Relaxed structures: Ba2Ag4Sn3Ge

One point defect at a time was put into Ba2Ag4Sn3Ge: Ag-on-Sn antisite (4-fold site); Ge interstitial. The perfect cell has 30 atoms. Its lattice was held, and the atoms relaxed.

Ba2Ag4Sn3Ge (P-4m2), relaxed in PBEsol:
{"group": "P-4m2", "cell": {"a": 4.744, "c": 11.139}, "sites": [["Ag", "1a", 0, 0, 0], ["Ag", "1b", 0.5, 0.5, 0], ["Ag", "2g", 0, 0.5, 0.3756], ["Ba", "2g", 0, 0.5, 0.7485], ["Ge", "1d", 0, 0, 0.5], ["Sn", "1c", 0.5, 0.5, 0.5], ["Sn", "2g", 0, 0.5, 0.1297]]}

A neutral Ag-on-Sn antisite (4-fold site) in Ba2Ag4Sn3Ge (P-4m2), 30-atom cell, relaxed in PBEsol:
{"group": "C222", "cell": {"a": 6.709, "b": 20.127, "c": 11.139}, "sites": [["Ag", "2a", 0, 0, 0], ["Ag", "2b", 0, 0.5, 0], ["Ag", "2c", 0, 0.5, 0.5], ["Ag", "4g", 0, 0.1619, 0], ["Ag", "4g", 0, 0.3379, 0], ["Ag", "4k", 0.25, 0.25, 0.3688], ["Ag", "8l", 0.2457, 0.0841, 0.618], ["Ba", "4k", 0.25, 0.25, 0.7549], ["Ba", "8l", 0.2493, 0.4167, 0.2573], ["Ge", "2d", 0, 0, 0.5], ["Ge", "4h", 0, 0.3337, 0.5], ["Sn", "4h", 0, 0.1723, 0.5], ["Sn", "4k", 0.25, 0.25, 0.1217], ["Sn", "8l", 0.2498, 0.4186, 0.8654]]}

A neutral Ge interstitial in Ba2Ag4Sn3Ge (P-4m2), 30-atom cell, relaxed in PBEsol:
31
Lattice="4.744 4.744 0 -9.4879 4.744 0 0 0 11.1385" pbc="T T T"
Ag -9.276 4.732 0.031
Ag -2.468 2.265 0.124
Ag 0.165 4.81 0.094
Ag -4.636 4.875 0.147
Ag -7.121 6.98 0.06
Ag -2.513 7.074 0.127
Sn 2.533 4.61 1.467
Sn -2.205 4.679 1.505
Sn -6.977 4.662 1.563
Ba 0.106 2.2 2.619
Ba -4.668 2.459 2.818
Ba -4.596 7.017 2.921
Ag 3.125 4.743 4.183
Ag -2.115 4.639 4.254
Ag -6.883 4.72 4.31
Ge 0.653 4.545 4.474
Sn 2.223 2.393 5.64
Ge -4.533 4.822 5.616
Sn -2.463 2.29 5.655
Sn -2.352 7.011 5.669
Ge -9.152 4.824 5.766
Ge -0.333 4.989 6.589
Ag -4.796 7.169 6.977
Ag -0.124 2.369 7.15
Ag -4.76 2.733 7.174
Ba -7.125 4.802 8.422
Ba 2.407 4.746 8.47
Ba -2.52 4.758 8.674
Sn -4.806 7.174 9.729
Sn -4.861 2.437 9.896
Sn -0.064 2.42 9.874
